Relaxed structures: CePtIn

Biaxial strain was applied to CePtIn in the (0001) plane. Positive strain is tensile. Indices refer to the conventional cell of the ordered crystal (P-62m). The atoms and the rest of the lattice relaxed, so that the only stress is the imposed one.

CePtIn (P-62m), relaxed in LDA (GPAW):
{"group": "P-62m", "cell": {"a": 7.409, "c": 4.035}, "sites": [["Ce", "3g", 0, 0.413, 0.5], ["In", "3f", 0, 0.7488, 0], ["Pt", "1b", 0, 0, 0.5], ["Pt", "2c", "1/3", "2/3", 0]]}

CePtIn (P-62m), +0.5% biaxial strain in the (0001) plane, relaxed in LDA (GPAW):
{"group": "P-62m", "cell": {"a": 7.446, "c": 4.008}, "sites": [["Ce", "3g", 0, 0.4124, 0.5], ["In", "3f", 0, 0.748, 0], ["Pt", "1b", 0, 0, 0.5], ["Pt", "2c", "1/3", "2/3", 0]]}

CePtIn (P-62m), +1% biaxial strain in the (0001) plane, relaxed in LDA (GPAW):
{"group": "P-62m", "cell": {"a": 7.483, "c": 3.98}, "sites": [["Ce", "3g", 0, 0.4118, 0.5], ["In", "3f", 0, 0.7473, 0], ["Pt", "1b", 0, 0, 0.5], ["Pt", "2c", "1/3", "2/3", 0]]}
